Computed properties of Ta3NbN4 (P3m1)

The starting structure is that of TaN (P6_3mc), with 1/4 of the Ta replaced by Nb in one ordered arrangement.

How was it computed?
Structure relaxed by r2SCAN in the program VASP. Relaxed separately: PBE (VASP) and the machine-learned potential MACE-MPA-0.

Computing times, on virtual CPUs of a shared server
Method | k-points | One run
r2SCAN (VASP) | 13×13×3 | not given
r2SCAN (GPAW) | 13×13×3 | 5.6 min on 8 CPUs
PBE (VASP) | 13×13×3 | not given
LAK (VASP) | 13×13×3 | not given
MACE-MPA-0 | n/a | under 1 s on 1 CPU
One run is the wall time to compute the 8-atom cell from scratch, at fixed geometry with those k-points, plus any analysis of its bands, orbitals and charges, which differs between methods.

A machine-learned potential finds that this structure, once disturbed, distorts and gains at least 71 meV per atom. The density of states is a broadened average over interpolated bands, and can be 20% or more from the value at the Fermi level itself.

Where are the atoms?
data_Ta3NbN4
_symmetry_space_group_name_H-M 'P3m1'
_symmetry_Int_Tables_number 156
_cell_length_a 3.148
_cell_length_b 3.148
_cell_length_c 12.151
_cell_angle_alpha 90
_cell_angle_beta 90
_cell_angle_gamma 120
loop_
_atom_site_label
_atom_site_fract_x
_atom_site_fract_y
_atom_site_fract_z
N1 0 0 0.8223
N2 0.3333 0.6667 0.5736
N3 0 0 0.3212
N4 0.3333 0.6667 0.0737
Nb1 0 0 0.4845
Ta1 0 0 0.9844
Ta2 0.3333 0.6667 0.7346
Ta3 0.3333 0.6667 0.2357

What is known of its stability?
At 0 K, MACE-MPA-0 finds it unstable, with imaginary vibration in a supercell of 32 atoms (down to 78i cm⁻¹).

What does the calculation predict?
Formation energy (eV/atom): r2SCAN gives −0.935, PBE gives −0.778, MACE-MPA-0 gives −0.820
Volume per atom (Å³): r2SCAN gives 13.03, PBE gives 13.17, MACE-MPA-0 gives 12.70
Bulk modulus (GPa): MACE-MPA-0 gives 227
Density of states at E_F (states/eV per atom): r2SCAN gives 0.19, PBE gives 0.22

It has no band gap in r2SCAN, and the states at the Fermi level are mainly Ta d and Nb d.